Relaxed structures: TiCrC2

Biaxial strain was applied to TiCrC2 in the (0001) plane. Positive strain is tensile. Indices refer to the conventional cell of the ordered crystal (R-3m). On the cubic axes of the simpler crystal in which Ti and Cr aren't told apart, (0001) is of the type {111}. The atoms and the rest of the lattice relaxed, so that the only stress is the imposed one.

TiCrC2 (R-3m), -1.6% biaxial strain in the (0001) plane, relaxed in PBEsol (VASP):
{"group": "R-3m", "cell": {"a": 2.883, "c": 14.571}, "sites": [["C", "6c", 0, 0, 0.2456], ["Cr", "3b", 0, 0, 0.5], ["Ti", "3a", 0, 0, 0]]}

TiCrC2 (R-3m), -0.8% biaxial strain in the (0001) plane, relaxed in PBEsol (VASP):
{"group": "R-3m", "cell": {"a": 2.907, "c": 14.499}, "sites": [["C", "6c", 0, 0, 0.2455], ["Cr", "3b", 0, 0, 0.5], ["Ti", "3a", 0, 0, 0]]}

TiCrC2 (R-3m), +0.8% biaxial strain in the (0001) plane, relaxed in PBEsol (VASP):
{"group": "R-3m", "cell": {"a": 2.954, "c": 14.355}, "sites": [["C", "6c", 0, 0, 0.2455], ["Cr", "3b", 0, 0, 0.5], ["Ti", "3a", 0, 0, 0]]}

TiCrC2 (R-3m), +1.6% biaxial strain in the (0001) plane, relaxed in PBEsol (VASP):
{"group": "R-3m", "cell": {"a": 2.977, "c": 14.283}, "sites": [["C", "6c", 0, 0, 0.2455], ["Cr", "3b", 0, 0, 0.5], ["Ti", "3a", 0, 0, 0]]}

TiCrC2 (R-3m), +1.6% biaxial strain in the (0001) plane, other dimensions held, relaxed in PBEsol (VASP):
{"group": "R-3m", "cell": {"a": 2.977, "c": 14.427}, "sites": [["C", "6c", 0, 0, 0.2455], ["Cr", "3b", 0, 0, 0.5], ["Ti", "3a", 0, 0, 0]]}
